Relaxed structures: La2Ni2Ga

In La2Ni2Ga, one Ni atom in 12 was replaced by Fe, Co or Au. All runs used one cell of 30 atoms, in which the atoms and the lattice relaxed.

La2Ni2Ga (P4/mbm), relaxed in r2SCAN:
{"group": "P4/mbm", "cell": {"a": 7.362, "c": 3.899}, "sites": [["Ga", "2b", 0, 0, 0.5], ["La", "4g", 0.1847, 0.6847, 0], ["Ni", "4h", 0.1183, 0.3817, 0.5]]}

La2Ni2Ga (P4/mbm), relaxed in PBEsol:
{"group": "P4/mbm", "cell": {"a": 7.233, "c": 3.867}, "sites": [["Ga", "2b", 0, 0, 0.5], ["La", "4g", 0.182, 0.682, 0], ["Ni", "4h", 0.1219, 0.3781, 0.5]]}

La2Ni2Ga (P4/mbm), relaxed in HSE06:
{"group": "P4/mbm", "cell": {"a": 7.438, "c": 3.835}, "sites": [["Ga", "2b", 0, 0, 0.5], ["La", "4g", 0.1826, 0.6826, 0], ["Ni", "4h", 0.122, 0.378, 0.5]]}

Fe substituting for Ni in La2Ni2Ga (P4/mbm), 1 in 12, relaxed in r2SCAN:
{"group": "Amm2", "cell": {"a": 11.708, "b": 10.414, "c": 10.39}, "sites": [["Fe", "2a", 0, 0, 0.8416], ["Ga", "4d", 0, 0.2499, 0.2619], ["Ga", "8f", 0.3336, 0.2482, 0.7485], ["La", "2b", 0.5, 0, 0.3237], ["La", "2b", 0.5, 0, 0.6898], ["La", "4c", 0.1544, 0, 0.6928], ["La", "4c", 0.1679, 0, 0.312], ["La", "4e", 0.5, 0.1847, 0.002], ["La", "8f", 0.1686, 0.1856, 0.0009], ["Ni", "2a", 0, 0, 0.0783], ["Ni", "4c", 0.3355, 0, 0.1243], ["Ni", "4c", 0.337, 0, 0.8873], ["Ni", "4d", 0, 0.1181, 0.475], ["Ni", "8f", 0.3298, 0.1156, 0.5145]]}

Fe substituting for Ni in La2Ni2Ga (P4/mbm), 1 in 12, relaxed in PBEsol:
{"group": "Amm2", "cell": {"a": 11.647, "b": 10.212, "c": 10.164}, "sites": [["Fe", "2a", 0, 0, 0.8483], ["Ga", "4d", 0, 0.2498, 0.7567], ["Ga", "8f", 0.3334, 0.2497, 0.7514], ["La", "2b", 0.5, 0, 0.3239], ["La", "2b", 0.5, 0, 0.6844], ["La", "4c", 0.1571, 0, 0.6897], ["La", "4c", 0.1663, 0, 0.3161], ["La", "4e", 0.5, 0.1822, 0.002], ["La", "8f", 0.168, 0.1822, 0.0001], ["Ni", "2a", 0, 0, 0.0959], ["Ni", "4c", 0.335, 0, 0.1256], ["Ni", "4c", 0.3364, 0, 0.8812], ["Ni", "4d", 0, 0.1227, 0.4859], ["Ni", "8f", 0.3302, 0.1199, 0.5068]]}

Fe substituting for Ni in La2Ni2Ga (P4/mbm), 1 in 12, relaxed in HSE06:
{"group": "Amm2", "cell": {"a": 11.546, "b": 10.516, "c": 10.445}, "sites": [["Fe", "2a", 0, 0, 0.8312], ["Ga", "4d", 0, 0.249, 0.2615], ["Ga", "8f", 0.3329, 0.2485, 0.252], ["La", "2b", 0.5, 0, 0.3243], ["La", "2b", 0.5, 0, 0.6862], ["La", "4c", 0.154, 0, 0.6928], ["La", "4c", 0.1673, 0, 0.3174], ["La", "4e", 0.5, 0.1833, 0.0032], ["La", "8f", 0.1666, 0.1814, 0.9994], ["Ni", "2a", 0, 0, 0.0885], ["Ni", "4c", 0.3356, 0, 0.1271], ["Ni", "4c", 0.338, 0, 0.8835], ["Ni", "4d", 0, 0.1225, 0.4808], ["Ni", "8f", 0.3294, 0.1194, 0.5078]]}

Co substituting for Ni in La2Ni2Ga (P4/mbm), 1 in 12, relaxed in r2SCAN:
{"group": "Amm2", "cell": {"a": 11.724, "b": 10.395, "c": 10.389}, "sites": [["Co", "2a", 0, 0, 0.8678], ["Ga", "4d", 0, 0.2461, 0.7613], ["Ga", "8f", 0.3335, 0.2484, 0.7519], ["La", "2b", 0.5, 0, 0.3185], ["La", "2b", 0.5, 0, 0.6861], ["La", "4c", 0.1614, 0, 0.6874], ["La", "4c", 0.1668, 0, 0.3125], ["La", "4e", 0.5, 0.1847, 0.002], ["La", "8f", 0.1675, 0.185, 0.0019], ["Ni", "2a", 0, 0, 0.1], ["Ni", "4c", 0.3342, 0, 0.1199], ["Ni", "4c", 0.3348, 0, 0.8825], ["Ni", "4d", 0, 0.1185, 0.4837], ["Ni", "8f", 0.3321, 0.1174, 0.5033]]}

Co substituting for Ni in La2Ni2Ga (P4/mbm), 1 in 12, relaxed in PBEsol:
{"group": "Amm2", "cell": {"a": 11.649, "b": 10.199, "c": 10.178}, "sites": [["Co", "2a", 0, 0, 0.8696], ["Ga", "4d", 0, 0.2479, 0.7533], ["Ga", "8f", 0.333, 0.2499, 0.2498], ["La", "2b", 0.5, 0, 0.3201], ["La", "2b", 0.5, 0, 0.6823], ["La", "4c", 0.1628, 0, 0.6852], ["La", "4c", 0.1663, 0, 0.3175], ["La", "4e", 0.5, 0.1822, 0.0003], ["La", "8f", 0.1667, 0.1812, 0.9992], ["Ni", "2a", 0, 0, 0.1138], ["Ni", "4c", 0.334, 0, 0.1234], ["Ni", "4c", 0.3348, 0, 0.8787], ["Ni", "4d", 0, 0.1225, 0.4957], ["Ni", "8f", 0.3322, 0.1216, 0.5024]]}

Co substituting for Ni in La2Ni2Ga (P4/mbm), 1 in 12, relaxed in HSE06:
{"group": "Amm2", "cell": {"a": 11.549, "b": 10.488, "c": 10.47}, "sites": [["Co", "2a", 0, 0, 0.8581], ["Ga", "4d", 0, 0.2453, 0.7588], ["Ga", "8f", 0.3327, 0.2493, 0.2512], ["La", "2b", 0.5, 0, 0.3202], ["La", "2b", 0.5, 0, 0.6834], ["La", "4c", 0.1611, 0, 0.6865], ["La", "4c", 0.1667, 0, 0.3172], ["La", "4e", 0.5, 0.1828, 0.0015], ["La", "8f", 0.1663, 0.181, 0.0001], ["Ni", "2a", 0, 0, 0.1085], ["Ni", "4c", 0.3342, 0, 0.1242], ["Ni", "4c", 0.3353, 0, 0.8797], ["Ni", "4d", 0, 0.1226, 0.4901], ["Ni", "8f", 0.3321, 0.1214, 0.5022]]}

Au substituting for Ni in La2Ni2Ga (P4/mbm), 1 in 12, relaxed in r2SCAN:
{"group": "Amm2", "cell": {"a": 11.627, "b": 10.476, "c": 10.722}, "sites": [["Au", "2a", 0, 0, 0.8902], ["Ga", "4d", 0, 0.2465, 0.2343], ["Ga", "8f", 0.3364, 0.2458, 0.7683], ["La", "2b", 0.5, 0, 0.3049], ["La", "2b", 0.5, 0, 0.6806], ["La", "4c", 0.165, 0, 0.3165], ["La", "4c", 0.1779, 0, 0.6798], ["La", "4e", 0.5, 0.1847, 0.0064], ["La", "8f", 0.1729, 0.1904, 0.0068], ["Ni", "2a", 0, 0, 0.1386], ["Ni", "4c", 0.3311, 0, 0.1047], ["Ni", "4c", 0.3331, 0, 0.8736], ["Ni", "4d", 0, 0.1153, 0.528], ["Ni", "8f", 0.3379, 0.1159, 0.4746]]}

Au substituting for Ni in La2Ni2Ga (P4/mbm), 1 in 12, relaxed in PBEsol:
{"group": "Amm2", "cell": {"a": 11.598, "b": 10.297, "c": 10.387}, "sites": [["Au", "2a", 0, 0, 0.883], ["Ga", "4d", 0, 0.2444, 0.2418], ["Ga", "8f", 0.336, 0.2489, 0.7572], ["La", "2b", 0.5, 0, 0.3129], ["La", "2b", 0.5, 0, 0.6811], ["La", "4c", 0.1667, 0, 0.3184], ["La", "4c", 0.1765, 0, 0.6751], ["La", "4e", 0.5, 0.1805, 0.0025], ["La", "8f", 0.1722, 0.1874, 0.0047], ["Ni", "2a", 0, 0, 0.1367], ["Ni", "4c", 0.3317, 0, 0.1174], ["Ni", "4c", 0.3324, 0, 0.8758], ["Ni", "4d", 0, 0.1199, 0.51], ["Ni", "8f", 0.338, 0.1208, 0.4891]]}

Au substituting for Ni in La2Ni2Ga (P4/mbm), 1 in 12, relaxed in HSE06:
{"group": "Amm2", "cell": {"a": 11.552, "b": 10.563, "c": 10.686}, "sites": [["Au", "2a", 0, 0, 0.8874], ["Ga", "4d", 0, 0.2446, 0.2369], ["Ga", "8f", 0.3364, 0.2472, 0.7616], ["La", "2b", 0.5, 0, 0.3122], ["La", "2b", 0.5, 0, 0.6806], ["La", "4c", 0.1661, 0, 0.3175], ["La", "4c", 0.1761, 0, 0.6766], ["La", "4e", 0.5, 0.1808, 0.003], ["La", "8f", 0.1731, 0.1881, 0.0051], ["Ni", "2a", 0, 0, 0.1373], ["Ni", "4c", 0.3317, 0, 0.1152], ["Ni", "4c", 0.3328, 0, 0.8727], ["Ni", "4d", 0, 0.1199, 0.52], ["Ni", "8f", 0.3369, 0.1203, 0.483]]}
